Computed properties of Zr2Ta3NbN6 (P-6m2)

This crystal was derived from Hf2Ta3NbN6 (P-6m2; itself made from HfN by substitution) by replacing Hf by Zr.

The geometry is from PBEsol (420 eV cutoff) under symmetry constraints. Values from the machine-learned potential SevenNet-l3i5 follow a separate relaxation.

Computing times, on virtual CPUs of a shared Intel Xeon (Granite Rapids) server
Method | k-points | One run
PBEsol | 12×12×2 | 73 s on 1 CPU
r2SCAN | 12×12×2 | 39 s on 1 CPU
SevenNet-l3i5 | n/a | under 1 s on 1 CPU
One run is the wall time to compute the 12-atom cell from scratch, at fixed geometry with those k-points, plus any analysis of its bands, orbitals and charges, which differs between methods.

The density of states is a broadened average over interpolated bands, and can be 20% or more from the value at the Fermi level itself.

Method | Formation energy (eV/atom) | Volume per atom (Å³) | Bulk modulus (GPa) | Density of states within 0.4 eV of E_F (states/eV per atom)
PBEsol | −1.462 | 10.82 | n/a | 0.28
SevenNet-l3i5 | −1.311 | 11.20 | 292 | n/a

It has no band gap in PBEsol, and the states at the Fermi level are mainly Zr d and Ta d.

At 0 K, SevenNet-l3i5 finds no imaginary vibration in a supercell of 48 atoms.

data_Zr2Ta3NbN6
_symmetry_space_group_name_H-M 'P-6m2'
_symmetry_Int_Tables_number 187
_cell_length_a 3.003
_cell_length_b 3.003
_cell_length_c 16.62
_cell_angle_alpha 90
_cell_angle_beta 90
_cell_angle_gamma 120
loop_
_atom_site_label
_atom_site_fract_x
_atom_site_fract_y
_atom_site_fract_z
N1 0 0 0.0823
N2 0 0 0.2447
N3 0 0 0.42
Nb1 0.6667 0.3333 0.5
Zr1 0.3333 0.6667 0.3331
Ta1 0.6667 0.3333 0.1663
Ta2 0.3333 0.6667 0